Relaxed structures: Ag5Al3

Films of Ag5Al3 with (100) faces were cut to different thicknesses. Each has the bulk's composition, and bare surfaces. Indices refer to the conventional cell of the ordered crystal (C2/m). On the tetragonal axes of the simpler crystal in which Al and Ag aren't told apart, (100) is of the type {103}. The in-plane lattice was held at the bulk's, and all atoms relaxed.

The (100) surface of Ag5Al3 (C2/m), 4.6 Å film, relaxed in r2SCAN:
8
Lattice="9.4922 0 0 0 2.9466 0 0 0 17.3655" pbc="T T F"
Ag 9.107 1.473 6.602
Al 1.591 0 7.612
Ag 6.301 1.473 7.564
Al 8.27 0 8.683
Ag 3.524 1.473 8.683
Al 5.457 0 9.754
Ag 0.747 1.473 9.802
Ag 7.433 1.473 10.764

The (100) surface of Ag5Al3 (C2/m), 4.6 Å film, relaxed in PBEsol:
8
Lattice="9.4332 0 0 0 2.9583 0 0 0 17.3655" pbc="T T F"
Ag 9.06 1.479 6.635
Al 1.588 0 7.644
Ag 6.273 1.479 7.578
Al 8.219 0 8.683
Ag 3.502 1.479 8.683
Al 5.416 0 9.722
Ag 0.731 1.479 9.788
Ag 7.377 1.479 10.73

The (100) surface of Ag5Al3 (C2/m), 9.2 Å film, relaxed in r2SCAN:
16
Lattice="9.4922 0 0 0 2.9466 0 0 0 21.9858" pbc="T T F"
Ag 9.063 1.473 6.614
Al 1.608 0 7.453
Ag 6.36 1.473 7.66
Ag 3.586 1.473 8.459
Al 8.358 0 8.744
Al 5.502 0 9.784
Ag 0.882 1.473 9.78
Ag 7.528 1.473 10.917
Ag 3.044 0 11.069
Ag 0.198 0 12.206
Al 5.07 1.473 12.202
Al 2.213 1.473 13.242
Ag 6.986 0 13.527
Ag 4.212 0 14.326
Al 8.964 1.473 14.532
Ag 1.509 0 15.372

The (100) surface of Ag5Al3 (C2/m), 9.2 Å film, relaxed in PBEsol:
16
Lattice="9.4332 0 0 0 2.9583 0 0 0 21.9858" pbc="T T F"
Ag 9.047 1.479 6.709
Al 1.64 0 7.514
Ag 6.369 1.479 7.71
Ag 3.603 1.479 8.484
Al 8.338 0 8.817
Al 5.487 0 9.781
Ag 0.906 1.479 9.808
Ag 7.461 1.479 10.945
Ag 3.046 0 11.04
Ag 0.167 0 12.178
Al 5.02 1.479 12.205
Al 2.169 1.479 13.169
Ag 6.903 0 13.502
Ag 4.137 0 14.276
Al 8.866 1.479 14.472
Ag 1.459 0 15.277

The (100) surface of Ag5Al3 (C2/m), 13.9 Å film, relaxed in r2SCAN:
24
Lattice="9.4922 0 0 0 2.9466 0 0 0 26.6061" pbc="T T F"
Ag 8.987 1.473 6.506
Al 1.516 0 7.402
Ag 6.293 1.473 7.633
Ag 3.51 1.473 8.396
Al 8.317 0 8.645
Al 5.413 0 9.747
Ag 0.807 1.473 9.729
Ag 7.494 1.473 10.808
Ag 2.955 0 11.036
Al 4.998 1.473 12.143
Ag 0.241 0 12.187
Ag 7.048 0 13.303
Al 2.302 1.473 13.303
Ag 4.363 0 14.419
Al 9.097 1.473 14.463
Ag 1.649 0 15.57
Ag 6.602 1.473 15.798
Al 8.683 0 16.859
Ag 3.796 1.473 16.877
Al 5.779 0 17.961
Ag 1.093 1.473 18.21
Ag 7.802 1.473 18.973
Al 3.088 0 19.204
Ag 5.109 1.473 20.101

The (100) surface of Ag5Al3 (C2/m), 13.9 Å film, relaxed in PBEsol:
24
Lattice="9.4332 0 0 0 2.9583 0 0 0 26.6061" pbc="T T F"
Ag 9.026 1.479 6.649
Al 1.604 0 7.513
Ag 6.357 1.479 7.734
Ag 3.582 1.479 8.471
Al 8.352 0 8.761
Al 5.446 0 9.791
Ag 0.887 1.479 9.8
Ag 7.484 1.479 10.873
Ag 3.001 0 11.061
Ag 0.264 0 12.196
Al 4.99 1.479 12.193
Ag 7.004 0 13.303
Al 2.288 1.479 13.303
Ag 4.311 0 14.41
Al 9.019 1.479 14.414
Ag 1.574 0 15.545
Ag 6.524 1.479 15.734
Al 8.562 0 16.815
Ag 3.689 1.479 16.806
Al 5.656 0 17.845
Ag 0.994 1.479 18.135
Ag 7.651 1.479 18.872
Al 2.971 0 19.093
Ag 4.982 1.479 19.957
